Relaxed structures: MgSiO3

Biaxial strain was applied to MgSiO3 in the (0001) plane. Positive strain is tensile. Indices refer to the conventional cell of the ordered crystal (R-3). The atoms and the rest of the lattice relaxed, so that the only stress is the imposed one.

MgSiO3 (R-3), -1% biaxial strain in the (0001) plane, relaxed in PBE (GPAW):
{"group": "R-3", "cell": {"a": 4.748, "c": 13.793}, "sites": [["Mg", "6c", 0, 0, 0.3597], ["O", "18f", 0.0114, 0.3801, 0.4263], ["Si", "6c", 0, 0, 0.1581]]}

MgSiO3 (R-3), -2% biaxial strain in the (0001) plane, relaxed in PBE (GPAW):
{"group": "R-3", "cell": {"a": 4.7, "c": 13.854}, "sites": [["Mg", "6c", 0, 0, 0.3587], ["O", "18f", 0.0112, 0.3789, 0.4264], ["Si", "6c", 0, 0, 0.1584]]}

MgSiO3 (R-3), -3% biaxial strain in the (0001) plane, relaxed in PBE (GPAW):
{"group": "R-3", "cell": {"a": 4.653, "c": 13.918}, "sites": [["Mg", "6c", 0, 0, 0.3577], ["O", "18f", 0.0109, 0.3775, 0.4265], ["Si", "6c", 0, 0, 0.1586]]}

MgSiO3 (R-3), -3% biaxial strain in the (0001) plane, other dimensions held, relaxed in PBE (GPAW):
{"group": "R-3", "cell": {"a": 4.653, "c": 13.733}, "sites": [["Mg", "6c", 0, 0, 0.3577], ["O", "18f", 0.0111, 0.3776, 0.426], ["Si", "6c", 0, 0, 0.1582]]}
